Relaxed structures: Co5Pd3

In Co5Pd3, the spins of the Co atoms were started parallel, alternating in sign from one plane of Co to the next, or absent. Indices refer to the conventional cell of the ordered crystal (R3m). On the cubic axes of the simpler crystal in which Co and Pd aren't told apart, (11-20) is of the type {110}. The atoms, the lattice and the sizes of the moments relaxed in each state.

Co5Pd3 (R3m), spins ferromagnetic, relaxed in r2SCAN (our DFT code):
{"group": "R3m", "cell": {"a": 2.628, "c": 50.552}, "sites": [["Co", "3a", 0, 0, 0.2494], ["Co", "3a", 0, 0, 0.3731], ["Co", "3a", 0, 0, 0.5051], ["Co", "3a", 0, 0, 0.6207], ["Co", "3a", 0, 0, 0.8768], ["Pd", "3a", 0, 0, 0.1294], ["Pd", "3a", 0, 0, 0.7484], ["Pd", "3a", 0, 0, 0.9971]]}

Co5Pd3 (R3m), spins ferromagnetic, relaxed in PBEsol (VASP):
{"group": "R3m", "cell": {"a": 2.601, "c": 49.893}, "sites": [["Co", "3a", 0, 0, 0.1233], ["Co", "3a", 0, 0, 0.3795], ["Co", "3a", 0, 0, 0.4945], ["Co", "3a", 0, 0, 0.6268], ["Co", "3a", 0, 0, 0.7507], ["Pd", "3a", 0, 0, 0.0029], ["Pd", "3a", 0, 0, 0.2516], ["Pd", "3a", 0, 0, 0.8706]]}

Co5Pd3 (R3m), no spin, relaxed in r2SCAN (our DFT code):
{"group": "R3m", "cell": {"a": 2.581, "c": 49.878}, "sites": [["Co", "3a", 0, 0, 0.2492], ["Co", "3a", 0, 0, 0.3723], ["Co", "3a", 0, 0, 0.5067], ["Co", "3a", 0, 0, 0.6199], ["Co", "3a", 0, 0, 0.8771], ["Pd", "3a", 0, 0, 0.1302], ["Pd", "3a", 0, 0, 0.7482], ["Pd", "3a", 0, 0, 0.9965]]}

Co5Pd3 (R3m), no spin, relaxed in PBEsol (VASP):
{"group": "R3m", "cell": {"a": 2.569, "c": 49.55}, "sites": [["Co", "3a", 0, 0, 0.1229], ["Co", "3a", 0, 0, 0.3799], ["Co", "3a", 0, 0, 0.4937], ["Co", "3a", 0, 0, 0.6275], ["Co", "3a", 0, 0, 0.7508], ["Pd", "3a", 0, 0, 0.0034], ["Pd", "3a", 0, 0, 0.2517], ["Pd", "3a", 0, 0, 0.8701]]}
